Relaxed structures: KNa2SbCl6

In KNa2SbCl6, one Na atom in 8 (site 1 of 2) was replaced by Mg, Rb or Cd. All runs used one cell of 40 atoms, in which the atoms and the lattice relaxed.

KNa2SbCl6 (R3), relaxed in PBEsol:
{"group": "R3", "cell": {"a": 7.151, "c": 19.052}, "sites": [["Cl", "9b", 0.016, 0.3399, 0.553], ["Cl", "9b", 0.0353, 0.626, 0.062], ["K", "3a", 0, 0, 0.0005], ["Na", "3a", 0, 0, 0.2835], ["Na", "3a", 0, 0, 0.8011], ["Sb", "3a", 0, 0, 0.4831]]}

KNa2SbCl6 (R3), relaxed in HSE06:
{"group": "R3", "cell": {"a": 7.238, "c": 19.275}, "sites": [["Cl", "9b", 0.0138, 0.3411, 0.5521], ["Cl", "9b", 0.0387, 0.7452, 0.3972], ["K", "3a", 0, 0, 0.9997], ["Na", "3a", 0, 0, 0.2811], ["Na", "3a", 0, 0, 0.8023], ["Sb", "3a", 0, 0, 0.4824]]}

KNa2SbCl6 (R3), relaxed in HISS:
{"group": "R3", "cell": {"a": 7.239, "c": 19.053}, "sites": [["Cl", "9b", 0.0144, 0.3463, 0.5518], ["Cl", "9b", 0.0358, 0.7466, 0.398], ["K", "3a", 0, 0, 0.9993], ["Na", "3a", 0, 0, 0.2795], ["Na", "3a", 0, 0, 0.8024], ["Sb", "3a", 0, 0, 0.4827]]}

Mg substituting for Na (site 1 of 2) in KNa2SbCl6 (R3), 1 in 8, spin-polarized, relaxed in PBEsol:
{"group": "R3", "cell": {"a": 14.222, "c": 19.012}, "sites": [["Cl", "9b", 0.0046, 0.8332, 0.4485], ["Cl", "9b", 0.0057, 0.831, 0.7824], ["Cl", "9b", 0.0126, 0.2121, 0.9427], ["Cl", "9b", 0.0177, 0.1482, 0.6043], ["Cl", "9b", 0.0198, 0.3434, 0.4447], ["Cl", "9b", 0.0217, 0.7104, 0.9387], ["Cl", "9b", 0.0248, 0.8695, 0.1204], ["Cl", "9b", 0.163, 0.0345, 0.2689], ["K", "3a", 0, 0, 0.993], ["K", "9b", 0.0063, 0.5058, 0.9958], ["Mg", "3a", 0, 0, 0.1934], ["Na", "3a", 0, 0, 0.7141], ["Na", "9b", 0.1601, 0.334, 0.0491], ["Na", "9b", 0.164, 0.8301, 0.5337], ["Sb", "3a", 0, 0, 0.5164], ["Sb", "9b", 0.1663, 0.3366, 0.8474]]}

Mg substituting for Na (site 1 of 2) in KNa2SbCl6 (R3), 1 in 8, spin-polarized, relaxed in HSE06:
{"group": "R3", "cell": {"a": 14.399, "c": 19.222}, "sites": [["Cl", "9b", 0.0027, 0.8293, 0.4506], ["Cl", "9b", 0.0088, 0.8358, 0.7848], ["Cl", "9b", 0.0134, 0.1443, 0.6019], ["Cl", "9b", 0.014, 0.2128, 0.9409], ["Cl", "9b", 0.0216, 0.7133, 0.9373], ["Cl", "9b", 0.0231, 0.3465, 0.4434], ["Cl", "9b", 0.0292, 0.8733, 0.1213], ["Cl", "9b", 0.1637, 0.0383, 0.269], ["K", "3a", 0, 0, 0.994], ["K", "9b", 0.012, 0.5102, 0.9945], ["Mg", "3a", 0, 0, 0.1929], ["Na", "3a", 0, 0, 0.7141], ["Na", "9b", 0.0002, 0.4905, 0.7183], ["Na", "9b", 0.1652, 0.8317, 0.5326], ["Sb", "3a", 0, 0, 0.5165], ["Sb", "9b", 0.1662, 0.3344, 0.8483]]}

Mg substituting for Na (site 1 of 2) in KNa2SbCl6 (R3), 1 in 8, spin-polarized, relaxed in HISS:
{"group": "R3", "cell": {"a": 14.375, "c": 18.948}, "sites": [["Cl", "9b", 0.0031, 0.8245, 0.4521], ["Cl", "9b", 0.0074, 0.1404, 0.5991], ["Cl", "9b", 0.0122, 0.8389, 0.7844], ["Cl", "9b", 0.0159, 0.211, 0.9384], ["Cl", "9b", 0.0183, 0.7176, 0.9364], ["Cl", "9b", 0.0314, 0.3546, 0.4377], ["Cl", "9b", 0.0438, 0.883, 0.1287], ["Cl", "9b", 0.1659, 0.0489, 0.277], ["K", "3a", 0, 0, 0.0018], ["K", "9b", 0.0226, 0.5189, 0.9876], ["Mg", "3a", 0, 0, 0.2009], ["Na", "3a", 0, 0, 0.7118], ["Na", "9b", 0.1538, 0.3353, 0.0531], ["Na", "9b", 0.1653, 0.3335, 0.5305], ["Sb", "3a", 0, 0, 0.5143], ["Sb", "9b", 0.0016, 0.5024, 0.5141]]}

Rb substituting for Na (site 1 of 2) in KNa2SbCl6 (R3), 1 in 8, relaxed in PBEsol:
{"group": "R3", "cell": {"a": 14.57, "c": 18.917}, "sites": [["Cl", "9b", 0.0075, 0.839, 0.4432], ["Cl", "9b", 0.0112, 0.1836, 0.9321], ["Cl", "9b", 0.0153, 0.3424, 0.4449], ["Cl", "9b", 0.0198, 0.1464, 0.6009], ["Cl", "9b", 0.0201, 0.7114, 0.938], ["Cl", "9b", 0.1549, 0.4509, 0.9422], ["Cl", "9b", 0.166, 0.6723, 0.4446], ["Cl", "9b", 0.1683, 0.6783, 0.7825], ["K", "3a", 0, 0, 0.0136], ["K", "9b", 0.1638, 0.8223, 0.3308], ["Na", "3a", 0, 0, 0.7152], ["Na", "9b", 0.0002, 0.5017, 0.1983], ["Na", "9b", 0.0054, 0.5004, 0.7203], ["Rb", "3a", 0, 0, 0.2224], ["Sb", "3a", 0, 0, 0.5129], ["Sb", "9b", 0.0141, 0.5042, 0.5162]]}

Rb substituting for Na (site 1 of 2) in KNa2SbCl6 (R3), 1 in 8, relaxed in HSE06:
{"group": "R3", "cell": {"a": 14.752, "c": 19.197}, "sites": [["Cl", "9b", 0.0083, 0.8381, 0.4437], ["Cl", "9b", 0.0132, 0.1804, 0.926], ["Cl", "9b", 0.015, 0.3419, 0.4455], ["Cl", "9b", 0.0182, 0.1439, 0.5983], ["Cl", "9b", 0.0196, 0.7143, 0.936], ["Cl", "9b", 0.1543, 0.4454, 0.943], ["Cl", "9b", 0.1645, 0.6707, 0.4429], ["Cl", "9b", 0.1648, 0.6706, 0.7863], ["K", "3a", 0, 0, 0.0181], ["K", "9b", 0.1627, 0.8227, 0.3302], ["Na", "3a", 0, 0, 0.7184], ["Na", "9b", 0.0023, 0.4988, 0.7257], ["Na", "9b", 0.1658, 0.8319, 0.5282], ["Rb", "3a", 0, 0, 0.2268], ["Sb", "3a", 0, 0, 0.5141], ["Sb", "9b", 0.0151, 0.5059, 0.5173]]}

Rb substituting for Na (site 1 of 2) in KNa2SbCl6 (R3), 1 in 8, relaxed in HISS:
{"group": "R3", "cell": {"a": 14.765, "c": 18.916}, "sites": [["Cl", "9b", 0.0019, 0.8326, 0.1239], ["Cl", "9b", 0.0091, 0.8362, 0.4428], ["Cl", "9b", 0.0153, 0.1791, 0.9236], ["Cl", "9b", 0.0161, 0.341, 0.4449], ["Cl", "9b", 0.0163, 0.1415, 0.597], ["Cl", "9b", 0.0203, 0.7168, 0.936], ["Cl", "9b", 0.1529, 0.4419, 0.9426], ["Cl", "9b", 0.1655, 0.6732, 0.4415], ["K", "3a", 0, 0, 0.0216], ["K", "9b", 0.1616, 0.8231, 0.3282], ["Na", "3a", 0, 0, 0.7205], ["Na", "9b", 0.002, 0.4981, 0.7282], ["Na", "9b", 0.1661, 0.8318, 0.5269], ["Rb", "3a", 0, 0, 0.2332], ["Sb", "3a", 0, 0, 0.5135], ["Sb", "9b", 0.0159, 0.5071, 0.517]]}

Cd substituting for Na (site 1 of 2) in KNa2SbCl6 (R3), 1 in 8, spin-polarized, relaxed in PBEsol:
{"group": "R3", "cell": {"a": 14.292, "c": 19.029}, "sites": [["Cd", "3a", 0, 0, 0.1936], ["Cl", "9b", 0.0042, 0.8334, 0.4484], ["Cl", "9b", 0.0043, 0.8314, 0.7824], ["Cl", "9b", 0.01, 0.2094, 0.9437], ["Cl", "9b", 0.0173, 0.1474, 0.6038], ["Cl", "9b", 0.0199, 0.8607, 0.1173], ["Cl", "9b", 0.0224, 0.3442, 0.4446], ["Cl", "9b", 0.0225, 0.7127, 0.9389], ["Cl", "9b", 0.1704, 0.0336, 0.2697], ["K", "3a", 0, 0, 0.9937], ["K", "9b", 0.0035, 0.5072, 0.9965], ["Na", "3a", 0, 0, 0.7135], ["Na", "9b", 0.0003, 0.5036, 0.2007], ["Na", "9b", 0.1583, 0.3352, 0.0492], ["Sb", "3a", 0, 0, 0.5159], ["Sb", "9b", 0.0018, 0.4975, 0.5147]]}

Cd substituting for Na (site 1 of 2) in KNa2SbCl6 (R3), 1 in 8, spin-polarized, relaxed in HSE06:
{"group": "R3", "cell": {"a": 14.477, "c": 19.256}, "sites": [["Cd", "3a", 0, 0, 0.1936], ["Cl", "9b", 0.0024, 0.8302, 0.4506], ["Cl", "9b", 0.008, 0.8356, 0.7839], ["Cl", "9b", 0.0114, 0.2093, 0.9414], ["Cl", "9b", 0.0139, 0.1439, 0.6018], ["Cl", "9b", 0.0226, 0.7154, 0.9368], ["Cl", "9b", 0.0256, 0.8646, 0.1185], ["Cl", "9b", 0.0257, 0.347, 0.4435], ["Cl", "9b", 0.1722, 0.0369, 0.2704], ["K", "3a", 0, 0, 0.9955], ["K", "9b", 0.0078, 0.5113, 0.9958], ["Na", "3a", 0, 0, 0.7139], ["Na", "9b", 0.0007, 0.5028, 0.1997], ["Na", "9b", 0.1554, 0.3351, 0.0512], ["Sb", "3a", 0, 0, 0.5164], ["Sb", "9b", 0.0036, 0.4991, 0.5154]]}

Cd substituting for Na (site 1 of 2) in KNa2SbCl6 (R3), 1 in 8, spin-polarized, relaxed in HISS:
{"group": "R3", "cell": {"a": 14.456, "c": 19.015}, "sites": [["Cd", "3a", 0, 0, 0.1998], ["Cl", "9b", 0.0029, 0.8262, 0.4518], ["Cl", "9b", 0.0091, 0.1405, 0.5995], ["Cl", "9b", 0.011, 0.8382, 0.7838], ["Cl", "9b", 0.0135, 0.2077, 0.9389], ["Cl", "9b", 0.0203, 0.7184, 0.936], ["Cl", "9b", 0.0322, 0.3534, 0.439], ["Cl", "9b", 0.0368, 0.8722, 0.1241], ["Cl", "9b", 0.1731, 0.0436, 0.2762], ["K", "3a", 0, 0, 0.0012], ["K", "9b", 0.0151, 0.5173, 0.9912], ["Na", "3a", 0, 0, 0.7124], ["Na", "9b", 0.0006, 0.5004, 0.1982], ["Na", "9b", 0.1528, 0.3368, 0.0527], ["Sb", "3a", 0, 0, 0.5146], ["Sb", "9b", 0.0049, 0.5022, 0.5146]]}
